Relaxed structures: WMoSTe3

In WMoSTe3, every Mo atom was replaced by Hf or Re. Each began in the structure of WMoSTe3, and the atoms and the lattice relaxed within its symmetry.

WHfSTe3 (P3m1), held on the lattice of WMoSTe3, relaxed in rev-vdW-DF2 (VASP):
{"group": "P3m1", "cell": {"a": 3.441, "c": 13.621}, "sites": [["Hf", "1c", "2/3", "1/3", 0.7267], ["S", "1a", 0, 0, 0.6164], ["Te", "1a", 0, 0, 0.8822], ["Te", "1c", "2/3", "1/3", 0.1218], ["Te", "1c", "2/3", "1/3", 0.3946], ["W", "1a", 0, 0, 0.2584]]}
